Relaxed structures: WMoSe4

One point defect at a time was put into WMoSe4: Se vacancy (next to 1 Mo and 2 W); Se vacancy (next to 2 Mo and 1 W); Mo-on-Se antisite (next to 2 Mo and 1 W). The perfect cell has 24 atoms. Its lattice was held, and the atoms relaxed.

WMoSe4 (Pmma), relaxed in rVV10:
{"group": "Pmma", "cell": {"a": 13.152, "b": 3.355, "c": 5.812}, "sites": [["Mo", "2f", 0.25, 0.5, 0.1679], ["Se", "4i", 0.1213, 0, 0.3336], ["Se", "4j", 0.1216, 0.5, 0.8334], ["W", "2e", 0.25, 0, 0.6656]]}

A neutral Se vacancy (next to 1 Mo and 2 W) in WMoSe4 (Pmma), 24-atom cell, relaxed in rVV10:
23
Lattice="0 6.7097 0 0 -3.3548 -5.8117 -13.1517 0 0" pbc="T T T"
Mo -9.877 -1.677 -4.837
Se -5.013 -1.677 -4.846
Mo -9.882 1.677 -4.837
Se -4.936 1.677 -4.808
Se -1.6 1.677 -4.841
W -3.278 -0.077 -3.901
Se -11.574 -0.004 -3.877
Se -8.187 0.002 -3.873
Se -11.574 3.359 -3.877
Se -8.187 3.353 -3.873
W -3.278 3.432 -3.901
Se -4.938 0.031 -1.951
Se -4.938 3.324 -1.951
W -9.883 0 -1.945
Se -1.585 -0.012 -1.943
W -9.883 3.354 -1.945
Se -1.585 3.367 -1.943
Se -11.571 1.677 -0.965
Se -8.192 1.677 -0.971
Se -11.571 5.032 -0.969
Se -8.192 5.032 -0.97
Mo -3.269 5.032 -0.979
Mo -3.267 1.677 -0.892

A neutral Se vacancy (next to 2 Mo and 1 W) in WMoSe4 (Pmma), 24-atom cell, relaxed in rVV10:
23
Lattice="0 6.7097 0 0 -3.3548 -5.8117 -13.1517 0 0" pbc="T T T"
Se -4.941 -1.702 -4.864
Se -4.941 1.702 -4.864
Mo -9.882 -1.678 -4.835
Se -1.595 -1.679 -4.834
Mo -9.882 1.678 -4.835
Se -1.595 1.679 -4.834
Se -11.574 0 -3.872
Se -8.188 0 -3.872
W -3.267 0 -3.863
Se -11.574 3.355 -3.868
Se -8.187 3.355 -3.874
W -3.285 3.355 -3.801
W -9.883 0 -1.942
Se -4.942 0 -1.907
Se -1.58 0 -1.949
W -9.877 3.355 -1.943
Se -5.002 3.355 -1.939
Se -11.571 1.681 -0.969
Se -8.191 1.676 -0.966
Mo -3.273 1.736 -1.019
Se -11.571 5.029 -0.969
Se -8.191 5.034 -0.966
Mo -3.273 4.973 -1.019

A neutral Mo-on-Se antisite (next to 2 Mo and 1 W) in WMoSe4 (Pmma), 24-atom cell, spin-polarized, relaxed in rVV10:
24
Lattice="0 6.7097 0 0 -3.3548 -5.8117 -13.1517 0 0" pbc="T T T"
Se -4.951 -1.673 -4.852
Se -4.951 1.673 -4.852
Mo -9.911 -1.674 -4.823
Se -1.567 -1.659 -4.838
Mo -9.911 1.674 -4.823
Se -1.567 1.659 -4.838
Se -11.602 0 -3.864
Se -8.21 0 -3.865
W -3.27 0 -3.876
Se -8.207 3.355 -3.871
Se -11.601 3.355 -3.844
W -3.268 3.355 -3.813
Se -4.957 0 -1.951
Se -1.556 0 -1.972
Mo -1.356 3.355 -1.962
W -9.909 0 -1.939
W -9.883 3.355 -1.934
Se -5.001 3.355 -1.945
Se -11.594 1.692 -0.967
Se -8.21 1.671 -0.954
Mo -3.267 1.726 -1.018
Se -11.594 5.018 -0.967
Se -8.21 5.039 -0.954
Mo -3.267 4.983 -1.018
